Computed properties of AgCuGa2Se4 (Amm2)

This crystal was modelled from AgCuAl2Se4 (I-42m) by rearranging the Cu and Ag atoms into a pattern of space group Amm2, then replacing Al by Ga.

The geometry is from r2SCAN (our DFT code, 500 eV cutoff) under symmetry constraints. Values from the hybrid HSE06 (VASP), PBEsol (our DFT code) and the machine-learned potential PET-MAD-S 1.6 follow a separate relaxation.

Computing times, on virtual CPUs of a shared AMD EPYC server
Method | k-points | One run
r2SCAN (our DFT code) | 7×4×4 | 1.9 min on 1 CPU
PBEsol (our DFT code) | 7×4×4 | 62 s on 1 CPU
revTPSS (VASP) | 7×4×4 | not given
TASK (VASP) | 7×4×4 | not given
B1WC (VASP) | 4×2×2 | not given
HSE06 (VASP) | 4×2×2 | not given
PET-MAD-S 1.6 | n/a | under 1 s on 1 CPU
One run is the wall time to compute the 8-atom cell from scratch, at fixed geometry with those k-points, plus any analysis of its bands, orbitals and charges, which differs between methods. Semilocal runs correct the energies, forces and stresses of B1WC (VASP) and HSE06 (VASP) for a coarse k-mesh, and a single run's time leaves them out.

The HSE06 k-mesh is coarse, which can put its gap about 0.05 eV off.

The crystal is orthorhombic (Amm2). Its primitive cell in JSON:
{"lattice_angstrom": [[-2.7929, -2.7929, 0.0], [-2.8168, 2.8168, -5.9297], [2.8168, -2.8168, -5.9297]], "species": ["Ga", "Ga", "Cu", "Ag", "Se", "Se", "Se", "Se"], "fractional": [[0.5, 0.5017, 0.9978], [0.5, 0.9978, 0.5017], [0.0, 0.4939, 0.4939], [0.0, 0.0085, 0.0085], [0.0, 0.3952, 0.8622], [0.0, 0.8622, 0.3952], [0.5, 0.8665, 0.8665], [0.5, 0.3741, 0.3741]]}

Ga has 4 Se at 2.41 to 2.49 Å; Cu has 4 Se at 2.43 to 2.45 Å; Ag has 4 Se at 2.56 to 2.60 Å.

At 0 K, PBEsol finds no imaginary vibration at the zone centre.

Property | r2SCAN | HSE06 | PBEsol | PET-MAD-S 1.6
Band gap (eV) | 0.15 | 0.87 | 0.00 | n/a
Formation energy (eV/atom) | −0.515 | −0.572 | −0.398 | −0.526
Volume per atom (Å³) | 23.33 | 23.62 | 22.90 | 23.35
Bulk modulus (GPa) | 63 | n/a | 65 | 60
Harmonic-mean electron mass (m_e) | n/a | 0.109 | n/a | n/a
Harmonic-mean hole mass (m_e) | n/a | 0.26 | n/a | n/a

The r2SCAN gap is so narrow that the bands may be crossed or inverted.